Computed properties of Bi4Al3N7 (R3m)

This crystal was built from Sc4In3N7 (R3m; itself made from ScN by substitution) by replacing In by Al, then replacing Sc by Bi.

PBEsol: plane-wave DFT (our DFT code), gave the structure

Computing times, on virtual CPUs of a shared AMD EPYC server
Method | k-points | One run
PBEsol (our DFT code) | 11×11×11 | 3.2 min on 1 CPU
MS-B86bl (VASP) | 11×11×11 | not given
HSE06 (VASP) | 6×6×6 | not given
One run is the wall time to compute the 14-atom cell from scratch, at fixed geometry with those k-points, plus any analysis of its bands, orbitals and charges, which differs between methods.

A machine-learned potential finds that this structure, once disturbed, distorts and gains at least 204 meV per atom. The density of states is a broadened average over interpolated bands, and can be 20% or more from the value at the Fermi level itself.

data_Bi4Al3N7
_symmetry_space_group_name_H-M 'R3m'
_symmetry_Int_Tables_number 160
_cell_length_a 3.216
_cell_length_b 3.216
_cell_length_c 60.247
_cell_angle_alpha 90
_cell_angle_beta 90
_cell_angle_gamma 120
loop_
_atom_site_label
_atom_site_fract_x
_atom_site_fract_y
_atom_site_fract_z
N1 0 0 0.635
N2 0 0 0.9131
N3 0 0 0.2105
N4 0 0 0.5082
N5 0 0 0.7871
N6 0 0 0.0859
N7 0 0 0.363
Bi1 0 0 0.998
Bi2 0 0 0.2769
Bi3 0 0 0.1464
Bi4 0 0 0.7198
Al1 0 0 0.5641
Al2 0 0 0.8589
Al3 0 0 0.4332

Property | PBEsol
Formation energy (eV/atom) | 0.117
Volume per atom (Å³) | 12.85
Density of states within 0.4 eV of E_F (states/eV per atom) | 0.26
Highest phonon at Γ (cm⁻¹) | 552

It has no band gap in PBEsol, and the states at the Fermi level are mainly N p. In VASP, PBEsol gives a formation energy of 0.075 eV/atom. r2SCAN in our DFT code has no result, as its relaxation didn't settle in 14 steps. The hybrid HISS in our DFT code has no result, as its relaxation didn't settle in 14 steps.

At 0 K, PBEsol finds no imaginary vibration at the zone centre. In PBEsol it is unstable against its elements.